Relaxed structures: Li6Cl5Br

In Li6Cl5Br, one Cl atom in 10 (site 2 of 3) was replaced by F or Te. All runs used one cell of 24 atoms, in which the atoms and the lattice relaxed.

Li6Cl5Br (P2/m), relaxed in PBEsol (VASP):
{"group": "P2/m", "cell": {"a": 6.278, "b": 3.624, "c": 8.87, "beta": 90.01}, "sites": [["Br", "1b", 0, 0.5, 0], ["Cl", "1d", 0.5, 0, 0], ["Cl", "2m", 0.1684, 0, 0.3374], ["Cl", "2n", 0.3351, 0.5, 0.6646], ["Li", "1f", 0, 0.5, 0.5], ["Li", "1g", 0.5, 0, 0.5], ["Li", "2m", 0.1752, 0, 0.8248], ["Li", "2n", 0.3414, 0.5, 0.1702]]}

F substituting for Cl (site 2 of 3) in Li6Cl5Br (P2/m), 1 in 10, relaxed in PBEsol (VASP):
24
Lattice="0 7.1754 0 -6.2403 3.5877 0.0093 -0.0132 -3.5877 8.8194" pbc="T T T"
Br -6.237 8.969 0.078
Li -2.143 1.794 1.472
Li -2.374 5.382 1.612
Li -4.968 3.855 1.685
Li -4.968 6.908 1.685
F -4.095 5.382 2.517
Cl -1.071 0.025 2.98
Cl -4.137 1.794 2.971
Cl -1.071 3.562 2.98
Li -3.086 0.043 4.444
Li -3.086 3.544 4.444
Li -0.024 5.382 4.374
Li -0.141 1.794 4.473
Cl -5.191 3.619 5.775
Cl -2.127 5.382 5.812
Cl -5.191 7.145 5.775
Cl -2.117 1.794 5.899
Li -4.141 1.794 7.323
Li -1.09 0.048 7.353
Li -1.09 3.54 7.353
Li -4.179 5.382 7.365
Br -0.015 -1.794 8.784
Cl -3.138 -0.004 8.798
Cl -3.138 3.592 8.798

Te substituting for Cl (site 2 of 3) in Li6Cl5Br (P2/m), 1 in 10, spin-polarized, relaxed in PBEsol (VASP):
24
Lattice="0 7.3338 0 -6.286 3.6669 -0.0153 0.014 -3.6669 9.1989" pbc="T T T"
Br -0.036 1.833 0.024
Li -2.162 5.5 1.241
Li -5.196 3.559 1.449
Li -5.196 7.442 1.449
Li -2.099 1.833 1.667
Cl -1.041 0.011 3.13
Cl -4.175 1.833 3.065
Cl -1.041 3.656 3.13
Te -4.149 5.5 3.095
Li -0.008 5.5 4.548
Li -3.096 0.104 4.753
Li -0.076 1.833 4.773
Li -3.096 3.563 4.753
Cl -2.055 5.5 6.146
Cl -2.095 1.833 6.165
Cl -5.24 3.623 6.163
Cl -5.24 7.378 6.163
Li -4.105 5.5 7.545
Li -1.076 -0.085 7.592
Li -1.076 3.752 7.592
Li -4.187 1.833 7.666
Cl -3.123 -0.032 9.097
Br 0.011 1.833 9.131
Cl -3.123 3.699 9.097
